Relaxed structures: Sc2InAl2N5

In Sc2InAl2N5, a fraction x of the Al atoms was replaced by Ga. Every composition used one cell of 20 atoms with 4 of these sites, and the atoms and the lattice relaxed.

Sc2InAl2N5 (C2/m), relaxed in PBEsol (VASP):
{"group": "C2/m", "cell": {"a": 5.328, "b": 3.078, "c": 12.705, "beta": 98.03}, "sites": [["Al", "4i", 0.0992, 0, 0.2974], ["In", "2d", 0, 0.5, 0.5], ["N", "2a", 0, 0, 0], ["N", "4i", 0.0974, 0.5, 0.7918], ["N", "4i", 0.2049, 0, 0.6148], ["Sc", "4i", 0.2014, 0.5, 0.1042]]}

Sc2InGa2N5 (C2/m), relaxed in PBEsol (VASP):
{"group": "C2/m", "cell": {"a": 5.422, "b": 3.132, "c": 12.788, "beta": 98.11}, "sites": [["Ga", "4i", 0.0986, 0, 0.2958], ["In", "2d", 0, 0.5, 0.5], ["N", "2a", 0, 0, 0], ["N", "4i", 0.0992, 0.5, 0.797], ["N", "4i", 0.2039, 0, 0.6118], ["Sc", "4i", 0.2009, 0.5, 0.1028]]}
